InBPSb (P2221)

This crystal was modelled from InAlPSb (P2221; itself made from AlP by substitution) by replacing Al by B.

r2SCAN: meta-GGA DFT (VASP), gave the structure
PBEsol: plane-wave DFT (VASP), relaxed for itself
PET-MAD-S 1.6: machine-learned potential, relaxed for itself

Computing times, on virtual CPUs of a shared Intel Xeon server
Method | k-points | One run
r2SCAN (VASP) | 6×6×6 | 3 min on 2 CPUs
PBEsol (VASP) | 6×6×6 | 2.5 min on 1 CPU
SCAN (VASP) | 6×6×6 | 8.6 min on 2 CPUs
HSE06 (VASP) | 3×3×3 | 2 min on 8 CPUs
PET-MAD-S 1.6 | n/a | under 1 s on 1 CPU
One run is the wall time to compute the 8-atom cell from scratch, at fixed geometry with those k-points, plus any analysis of its bands, orbitals and charges, which differs between methods.

The cell's proportions changed by 56% as it relaxed. A machine-learned potential finds that this structure, once disturbed, distorts and gains at least 119 meV per atom. The formation energy's elemental references include orthorhombic P. The density of states is a broadened average over interpolated bands, and can be 20% or more from the value at the Fermi level itself.

The crystal is orthorhombic (P2221). Its primitive cell in extended XYZ format, in Å:
8
Lattice="7.2966 0 0 0 4.8407 0 0 0 4.8414" pbc="T T T"
B 0 1.367 1.21
B 0 3.474 3.631
P 1.033 2.42 2.421
P 6.264 2.42 0
In 3.648 1.623 3.631
In 3.648 3.218 1.21
Sb 1.423 0 0
Sb 5.874 0 2.421

Property | Method and value
Formation energy (eV/atom) | r2SCAN gives 0.220, PBEsol gives 0.245, PET-MAD-S 1.6 gives 0.190
Volume per atom (Å³) | r2SCAN gives 21.38, PBEsol gives 21.04, PET-MAD-S 1.6 gives 20.99
Density of states at E_F (states/eV per atom) | r2SCAN gives 0.44, PBEsol gives 0.45
Highest phonon at Γ (cm⁻¹) | PBEsol gives 751, PET-MAD-S 1.6 gives 692

It has no band gap in r2SCAN. With 8×8×8 k-points in place of 6×6×6, r2SCAN gives a density of states at E_F of 0.40 states/eV per atom.

At 0 K, r2SCAN finds a vibration that is very soft or unstable. In r2SCAN it is unstable against its elements.